Relaxed structures: ZrWN2

Films of ZrWN2 with (11-20) faces were cut to different thicknesses. Each has the bulk's composition, and bare surfaces. The in-plane lattice was held at the bulk's, and all atoms relaxed.

ZrWN2 (P-6m2), relaxed in PBE (VASP):
{"group": "P-6m2", "cell": {"a": 3.673, "c": 4.424}, "sites": [["N", "1a", 0, 0, 0], ["N", "1d", "1/3", "2/3", 0.5], ["W", "1c", "1/3", "2/3", 0], ["Zr", "1b", 0, 0, 0.5]]}

The (11-20) surface of ZrWN2 (P-6m2), 3.7 Å film, relaxed in PBE (VASP):
8
Lattice="4.4236 0 0 0 6.3611 0 0 0 14.8356" pbc="T T F"
N 2.466 0.98 6.209
Zr 0.254 0.964 6.339
N 0.254 5.341 6.805
W 2.466 5.438 6.981
W 2.466 2.257 7.854
N 0.254 2.16 8.03
Zr 0.254 4.145 8.496
N 2.466 4.16 8.627

The (11-20) surface of ZrWN2 (P-6m2), 5.5 Å film, relaxed in PBE (VASP):
12
Lattice="4.4236 0 0 0 6.3611 0 0 0 16.6713" pbc="T T F"
N 2.466 1.23 6.142
Zr 0.254 1.091 6.341
N 0.254 5.44 6.704
W 2.466 5.648 7.081
W 2.466 1.596 8.336
N 0.254 1.848 8.336
N 2.466 3.812 8.336
Zr 0.254 4.091 8.336
W 2.466 5.648 9.59
N 0.254 5.44 9.967
Zr 0.254 1.091 10.331
N 2.466 1.23 10.529

The (11-20) surface of ZrWN2 (P-6m2), 7.3 Å film, relaxed in PBE (VASP):
16
Lattice="4.4236 0 0 0 6.3611 0 0 0 18.5069" pbc="T T F"
N 2.466 1.306 6.163
Zr 0.254 1.155 6.32
N 0.254 5.561 6.857
W 2.466 5.762 7.201
N 0.254 1.944 8.232
N 2.466 3.908 8.169
W 2.466 1.705 8.403
Zr 0.254 4.102 8.382
Zr 0.254 0.922 10.125
W 2.466 4.886 10.104
N 2.466 0.728 10.338
N 0.254 5.125 10.274
W 2.466 2.582 11.306
N 0.254 2.38 11.65
Zr 0.254 4.335 12.187
N 2.466 4.486 12.344
